NbAg7 (Im-3m)

NbAg7 was modelled from Nb (Im-3m) by replacing 87.5% of the Nb by Ta in an ordered pattern, then replacing Ta by Ag.

Method
Structure relaxed by PBE in the program VASP. Relaxed separately: the machine-learned potential PET-MAD-S 1.6 and r2SCAN (VASP).

Computing times, on virtual CPUs of a shared server
Method | k-points | One run
PBE (VASP) | 8×8×8 | 81 s on 1 CPU
r2SCAN (VASP) | 8×8×8 | 3.2 min on 2 CPUs
PET-MAD-S 1.6 | n/a | under 1 s on 1 CPU
One run is the wall time to compute the 8-atom cell from scratch, at fixed geometry with those k-points, plus any analysis of its bands, orbitals and charges, which differs between methods.

A machine-learned potential finds that this structure, once disturbed, distorts and gains at least 43 meV per atom. The density of states is a broadened average over interpolated bands, and can be 20% or more from the value at the Fermi level itself.

Structure
data_NbAg7
_symmetry_space_group_name_H-M 'Im-3m'
_symmetry_Int_Tables_number 229
_cell_length_a 6.605
_cell_length_b 6.605
_cell_length_c 6.605
_cell_angle_alpha 90
_cell_angle_beta 90
_cell_angle_gamma 90
loop_
_atom_site_label
_atom_site_fract_x
_atom_site_fract_y
_atom_site_fract_z
Ag1 0.25 0.25 0.25
Ag2 0 0 0.5
Nb1 0 0 0

Stability
At 0 K, PBE finds it unstable against strain. In PBE it is unstable against its elements.

Properties
Formation energy (eV/atom): PBE gives 0.364, PET-MAD-S 1.6 gives 0.323, r2SCAN gives 0.398
Volume per atom (Å³): PBE gives 18.01, PET-MAD-S 1.6 gives 17.56, r2SCAN gives 17.62
Density of states at E_F (states/eV per atom): PBE gives 1.66, r2SCAN gives 1.61
Highest phonon at Γ (cm⁻¹): PBE gives 175, PET-MAD-S 1.6 gives 182

It has no band gap in PBE, and the states at the Fermi level are mainly Nb d and Ag d.